Relaxed structures: ScTaRuFe

In ScTaRuFe, one Ta atom in 8 was replaced by Nb, Hf or W. All runs used one cell of 32 atoms, in which the atoms and the lattice relaxed.

ScTaRuFe (F-43m), relaxed in r2SCAN (VASP):
{"group": "F-43m", "cell": {"a": 6.234}, "sites": [["Fe", "4d", 0.25, 0.25, 0.75], ["Ru", "4c", 0.25, 0.25, 0.25], ["Sc", "4a", 0, 0, 0], ["Ta", "4b", 0, 0, 0.5]]}

Nb substituting for Ta in ScTaRuFe (F-43m), 1 in 8, relaxed in r2SCAN (VASP):
{"group": "F-43m", "cell": {"a": 12.47}, "sites": [["Fe", "16e", 0.1248, 0.1248, 0.6248], ["Fe", "16e", 0.125, 0.125, 0.125], ["Nb", "4d", 0.25, 0.25, 0.75], ["Ru", "16e", 0.1248, 0.1248, 0.8752], ["Ru", "16e", 0.125, 0.125, 0.375], ["Sc", "4a", 0, 0, 0], ["Sc", "4b", 0, 0, 0.5], ["Sc", "24g", 0.0001, 0.25, 0.25], ["Ta", "4c", 0.25, 0.25, 0.25], ["Ta", "24f", 0, 0, 0.25]]}

Nb substituting for Ta in ScTaRuFe (F-43m), 1 in 8, relaxed in PBEsol (VASP):
{"group": "F-43m", "cell": {"a": 12.367}, "sites": [["Fe", "16e", 0.1248, 0.1248, 0.6248], ["Fe", "16e", 0.125, 0.125, 0.125], ["Nb", "4d", 0.25, 0.25, 0.75], ["Ru", "16e", 0.1248, 0.1248, 0.8752], ["Ru", "16e", 0.125, 0.125, 0.375], ["Sc", "4a", 0, 0, 0], ["Sc", "4b", 0, 0, 0.5], ["Sc", "24g", 0, 0.25, 0.25], ["Ta", "4c", 0.25, 0.25, 0.25], ["Ta", "24f", 0, 0, 0.25]]}

Hf substituting for Ta in ScTaRuFe (F-43m), 1 in 8, relaxed in r2SCAN (VASP):
{"group": "F-43m", "cell": {"a": 12.495}, "sites": [["Fe", "16e", 0.1229, 0.1229, 0.6229], ["Fe", "16e", 0.1254, 0.1254, 0.1254], ["Hf", "4d", 0.25, 0.25, 0.75], ["Ru", "16e", 0.1234, 0.1234, 0.8766], ["Ru", "16e", 0.1252, 0.1252, 0.3748], ["Sc", "4a", 0, 0, 0], ["Sc", "4b", 0, 0, 0.5], ["Sc", "24g", 0.0001, 0.25, 0.25], ["Ta", "4c", 0.25, 0.25, 0.25], ["Ta", "24f", 0, 0, 0.2503]]}

Hf substituting for Ta in ScTaRuFe (F-43m), 1 in 8, relaxed in PBEsol (VASP):
{"group": "F-43m", "cell": {"a": 12.39}, "sites": [["Fe", "16e", 0.1228, 0.1228, 0.6228], ["Fe", "16e", 0.1254, 0.1254, 0.1254], ["Hf", "4d", 0.25, 0.25, 0.75], ["Ru", "16e", 0.1235, 0.1235, 0.8765], ["Ru", "16e", 0.1252, 0.1252, 0.3748], ["Sc", "4a", 0, 0, 0], ["Sc", "4b", 0, 0, 0.5], ["Sc", "24g", 0.0002, 0.25, 0.25], ["Ta", "4c", 0.25, 0.25, 0.25], ["Ta", "24f", 0, 0, 0.2504]]}

W substituting for Ta in ScTaRuFe (F-43m), 1 in 8, relaxed in r2SCAN (VASP):
{"group": "F-43m", "cell": {"a": 12.454}, "sites": [["Fe", "16e", 0.1247, 0.1247, 0.1247], ["Fe", "16e", 0.1266, 0.1266, 0.6266], ["Ru", "16e", 0.1249, 0.1249, 0.3751], ["Ru", "16e", 0.126, 0.126, 0.874], ["Sc", "4a", 0, 0, 0], ["Sc", "4b", 0, 0, 0.5], ["Sc", "24g", 0.0003, 0.25, 0.75], ["Ta", "4c", 0.25, 0.25, 0.25], ["Ta", "24f", 0, 0, 0.2497], ["W", "4d", 0.25, 0.25, 0.75]]}

W substituting for Ta in ScTaRuFe (F-43m), 1 in 8, relaxed in PBEsol (VASP):
{"group": "F-43m", "cell": {"a": 12.353}, "sites": [["Fe", "16e", 0.1247, 0.1247, 0.1247], ["Fe", "16e", 0.1267, 0.1267, 0.6267], ["Ru", "16e", 0.1249, 0.1249, 0.3751], ["Ru", "16e", 0.1259, 0.1259, 0.8741], ["Sc", "4a", 0, 0, 0], ["Sc", "4b", 0, 0, 0.5], ["Sc", "24g", 0.0004, 0.25, 0.75], ["Ta", "4c", 0.25, 0.25, 0.25], ["Ta", "24f", 0, 0, 0.2496], ["W", "4d", 0.25, 0.25, 0.75]]}
